Computed properties of Mg4Au3Ga (P4/mmm)

The starting structure is a calculated one from the Alexandria database (agm005946104).

We optimised the atoms and lattice with plane-wave r2SCAN in our DFT code, keeping the symmetry. For comparison we relaxed it with PBEsol (our DFT code) and the machine-learned potential PET-OMat-S.

Computing times, on virtual CPUs of a shared Intel Xeon server
Method | k-points | One run
r2SCAN (our DFT code) | 12×12×3 | 93 s on 1 CPU
r2SCAN (VASP) | 12×12×3 | not given
PBEsol (our DFT code) | 12×12×3 | 61 s on 1 CPU
OFR2 (VASP) | 12×12×3 | not given
r2SCAN+SOC (our DFT code) | 12×12×3 | 96 s on 2 CPUs
HSE06 (our DFT code) | 11×11×3 | 71 s on 8 CPUs
PET-OMat-S | n/a | under 1 s on 1 CPU
One run is the wall time to compute the 8-atom cell from scratch, at fixed geometry with those k-points, plus any analysis of its bands, orbitals and charges, which differs between methods.

The density of states is a broadened average over interpolated bands, and can be 20% or more from the value at the Fermi level itself.

The crystal is tetragonal (P4/mmm). Its primitive cell in extended XYZ format, in Å:
8
Lattice="3.304 0 0 0 3.304 0 0 0 13.0045" pbc="T T T"
Mg 0 0 1.608
Mg 0 0 11.397
Mg 0 0 4.801
Mg 0 0 8.203
Ga 1.652 1.652 6.502
Au 1.652 1.652 0
Au 1.652 1.652 3.242
Au 1.652 1.652 9.762

Property | r2SCAN | PBEsol | PET-OMat-S
Formation energy (eV/atom) | −0.489 | −0.485 | −0.504
Volume per atom (Å³) | 17.75 | 17.59 | 18.21
Bulk modulus (GPa) | n/a | 79 | 70
Density of states at E_F (states/eV per atom) | 0.27 | 0.29 | n/a
Shear modulus (GPa) | n/a | 30 | 26
Debye temperature from elasticity (K) | n/a | 237 | 220
Highest phonon at Γ (cm⁻¹) | n/a | 283 | 269

It has no band gap in r2SCAN. It has none in HSE06 either.

At 0 K, PBEsol finds no imaginary vibration at the zone centre.